Relaxed structures: CaCN2

In CaCN2, every N atom was replaced by P or As. Each began in the structure of CaCN2, and the atoms and the lattice relaxed within its symmetry.

CaCN2 (R-3m), relaxed in AM05 (Quantum ESPRESSO):
{"group": "R-3m", "cell": {"a": 3.689, "c": 14.788}, "sites": [["C", "3b", 0, 0, 0.5], ["Ca", "3a", 0, 0, 0], ["N", "6c", 0, 0, 0.4163]]}

CaCP2 (R-3m), relaxed in AM05 (Quantum ESPRESSO):
{"group": "R-3m", "cell": {"a": 4.633, "c": 17.258}, "sites": [["C", "3b", 0, 0, 0.5], ["Ca", "3a", 0, 0, 0], ["P", "6c", 0, 0, 0.4046]]}

CaCAs2 (R-3m), relaxed in AM05 (Quantum ESPRESSO):
{"group": "R-3m", "cell": {"a": 4.817, "c": 17.873}, "sites": [["As", "6c", 0, 0, 0.4008], ["C", "3b", 0, 0, 0.5], ["Ca", "3a", 0, 0, 0]]}
